Relaxed structures: InGa4P3As2

Films of InGa4P3As2 with (11-20) faces were cut to different thicknesses. Each has the bulk's composition, and bare surfaces. Indices refer to the conventional cell of the ordered crystal (R3m). The in-plane lattice was held at the bulk's, and all atoms relaxed.

InGa4P3As2 (R3m), relaxed in PBE (Quantum ESPRESSO):
{"group": "R3m", "cell": {"a": 4.021, "c": 49.531}, "sites": [["As", "3a", 0, 0, 0.1505], ["As", "3a", 0, 0, 0.3535], ["Ga", "3a", 0, 0, 0.2007], ["Ga", "3a", 0, 0, 0.4034], ["Ga", "3a", 0, 0, 0.5974], ["Ga", "3a", 0, 0, 0.8], ["In", "3a", 0, 0, 0.9979], ["P", "3a", 0, 0, 0.5491], ["P", "3a", 0, 0, 0.7518], ["P", "3a", 0, 0, 0.9459]]}

The (11-20) surface of InGa4P3As2 (R3m), 4.0 Å film, relaxed in PBE (Quantum ESPRESSO):
20
Lattice="16.6729 -0.0001 0 -0.9696 6.8965 0 0 0 15.0088" pbc="T T F"
As 0.305 5.772 5.999
As 7.005 4.365 6.228
P 10.908 0.166 6.412
P 4.09 1.641 6.398
P 13.77 2.803 6.377
Ga 2.396 6.413 7.143
Ga 6.205 2.261 7.23
In 16.065 3.594 7.196
Ga 9.168 4.99 7.225
Ga 13.016 0.753 7.27
Ga 12.532 4.202 7.738
In 16.549 0.145 7.813
Ga 9.653 1.541 7.783
Ga 5.72 5.71 7.779
Ga 2.88 2.965 7.866
P 10.423 3.614 8.596
P 3.606 5.089 8.61
P 13.285 6.251 8.632
As 7.49 0.917 8.781
As 0.79 2.323 9.01

The (11-20) surface of InGa4P3As2 (R3m), 6.0 Å film, relaxed in PBE (Quantum ESPRESSO):
30
Lattice="16.6729 -0.0001 0 -0.9696 6.8965 0 0 0 17.0176" pbc="T T F"
As 0.158 5.993 6.033
As 6.861 4.529 6.239
P 10.779 0.301 6.381
P 3.992 1.735 6.372
P 13.511 3.026 6.36
In 15.99 3.579 6.669
Ga 13.009 0.795 6.934
Ga 6.234 2.236 6.859
Ga 9.188 4.98 6.918
Ga 2.438 6.389 6.876
As 7.516 0.897 8.509
Ga 10.004 1.216 8.509
As 0.76 2.339 8.509
Ga 3.247 2.628 8.509
P 10.385 3.633 8.509
Ga 12.794 3.931 8.509
P 3.611 5.052 8.509
Ga 6.027 5.338 8.509
P 13.269 6.342 8.509
In -0.795 6.668 8.509
Ga 13.009 0.795 10.083
Ga 9.188 4.98 10.099
Ga 2.438 6.389 10.142
Ga 6.234 2.236 10.158
In 15.99 3.579 10.349
P 10.779 0.301 10.636
P 3.992 1.735 10.646
P 13.511 3.026 10.658
As 6.861 4.529 10.778
As 0.158 5.993 10.985

The (11-20) surface of InGa4P3As2 (R3m), 8.0 Å film, relaxed in PBE (Quantum ESPRESSO):
40
Lattice="16.6729 -0.0001 0 -0.9696 6.8965 0 0 0 19.0264" pbc="T T F"
As 0.191 5.968 5.883
As 6.892 4.514 6.209
P 10.744 0.313 6.425
P 3.98 1.746 6.405
P 13.514 3.021 6.38
In 15.977 3.64 6.743
Ga 2.383 6.417 6.948
Ga 6.2 2.282 6.969
Ga 12.945 0.83 7.062
Ga 9.161 5.01 7.05
In -0.904 6.766 8.213
Ga 3.173 2.703 8.446
Ga 12.766 3.997 8.435
Ga 5.953 5.418 8.351
Ga 9.918 1.29 8.451
P 3.572 5.103 8.536
As 7.447 0.946 8.586
As 0.708 2.384 8.561
P 10.375 3.675 8.578
P 13.217 6.388 8.552
P 10.86 0.226 10.448
As 6.962 4.394 10.44
P 4.056 1.655 10.49
P 13.702 2.94 10.474
As 0.223 5.832 10.466
Ga 13.251 0.549 10.591
Ga 9.433 4.738 10.576
Ga 2.688 6.151 10.581
Ga 6.438 1.97 10.676
In -0.419 3.318 10.813
Ga 9.646 1.562 11.976
Ga 12.46 4.279 11.965
Ga 2.868 2.969 12.079
Ga 5.715 5.73 12.057
In 16.462 0.191 12.283
P 10.26 3.761 12.602
P 3.495 5.194 12.622
P 13.029 6.469 12.646
As 7.377 1.066 12.817
As 0.675 2.52 13.143
